Relaxed structures: GeSi5N8

A uniaxial stress strained GeSi5N8 along [001]. Positive strain is tensile. Indices refer to the conventional cell of the ordered crystal (Pm). On the hexagonal axes of the simpler crystal in which Si and Ge aren't told apart, [001] is of the type <11-20>. The atoms and the rest of the lattice relaxed, so that the only stress is the imposed one.

GeSi5N8 (Pm), -1.2% uniaxial strain along [001], relaxed in PBEsol (VASP):
{"group": "Pm", "cell": {"a": 7.61, "b": 2.943, "c": 7.685, "beta": 119.35}, "sites": [["Ge", "1a", 0.829, 0, 0.2304], ["N", "1a", 0.0279, 0, 0.6995], ["N", "1a", 0.3077, 0, 0.3376], ["N", "1a", 0.6602, 0, 0.3351], ["N", "1a", 0.6621, 0, 0.9593], ["N", "1b", 0.3251, 0.5, 0.0297], ["N", "1b", 0.3325, 0.5, 0.6682], ["N", "1b", 0.6985, 0.5, 0.668], ["N", "1b", 0.9842, 0.5, 0.3024], ["Si", "1a", 0.4029, 0, 0.1731], ["Si", "1a", 0.7651, 0, 0.5926], ["Si", "1b", 0.1719, 0.5, 0.7688], ["Si", "1b", 0.2423, 0.5, 0.4133], ["Si", "1b", 0.5908, 0.5, 0.8219]]}

GeSi5N8 (Pm), +1.2% uniaxial strain along [001], relaxed in PBEsol (VASP):
{"group": "Pm", "cell": {"a": 7.67, "b": 2.934, "c": 7.708, "beta": 119.08}, "sites": [["Ge", "1a", 0.4068, 0, 0.1735], ["N", "1a", 0.028, 0, 0.6968], ["N", "1a", 0.3028, 0, 0.3434], ["N", "1a", 0.6689, 0, 0.9702], ["N", "1a", 0.6772, 0, 0.3385], ["N", "1b", 0.3198, 0.5, 0.0182], ["N", "1b", 0.3335, 0.5, 0.6688], ["N", "1b", 0.6997, 0.5, 0.6701], ["N", "1b", 0.9716, 0.5, 0.296], ["Si", "1a", 0.7685, 0, 0.5941], ["Si", "1a", 0.829, 0, 0.2292], ["Si", "1b", 0.1699, 0.5, 0.7636], ["Si", "1b", 0.2325, 0.5, 0.4121], ["Si", "1b", 0.5918, 0.5, 0.8257]]}

GeSi5N8 (Pm), +2.4% uniaxial strain along [001], relaxed in PBEsol (VASP):
{"group": "Pm", "cell": {"a": 7.663, "b": 2.93, "c": 7.702, "beta": 118.22}, "sites": [["Ge", "1a", 0.409, 0, 0.1745], ["N", "1a", 0.0272, 0, 0.6989], ["N", "1a", 0.3051, 0, 0.3457], ["N", "1a", 0.668, 0, 0.9694], ["N", "1a", 0.6781, 0, 0.3378], ["N", "1b", 0.3203, 0.5, 0.0192], ["N", "1b", 0.3326, 0.5, 0.6695], ["N", "1b", 0.6976, 0.5, 0.668], ["N", "1b", 0.9726, 0.5, 0.2935], ["Si", "1a", 0.7679, 0, 0.5927], ["Si", "1a", 0.8297, 0, 0.2265], ["Si", "1b", 0.1693, 0.5, 0.7664], ["Si", "1b", 0.233, 0.5, 0.4135], ["Si", "1b", 0.5897, 0.5, 0.8247]]}

GeSi5N8 (Pm), +2.4% uniaxial strain along [001], other dimensions held, relaxed in PBEsol (VASP):
{"group": "Pm", "cell": {"a": 7.723, "b": 2.939, "c": 7.768, "beta": 118.78}, "sites": [["Ge", "1a", 0.4074, 0, 0.1749], ["N", "1a", 0.0286, 0, 0.6981], ["N", "1a", 0.3023, 0, 0.3438], ["N", "1a", 0.6687, 0, 0.9693], ["N", "1a", 0.6774, 0, 0.3382], ["N", "1b", 0.3206, 0.5, 0.0191], ["N", "1b", 0.3333, 0.5, 0.669], ["N", "1b", 0.6993, 0.5, 0.6689], ["N", "1b", 0.9711, 0.5, 0.2952], ["Si", "1a", 0.7693, 0, 0.5933], ["Si", "1a", 0.828, 0, 0.2276], ["Si", "1b", 0.171, 0.5, 0.7656], ["Si", "1b", 0.2316, 0.5, 0.4128], ["Si", "1b", 0.5913, 0.5, 0.8243]]}
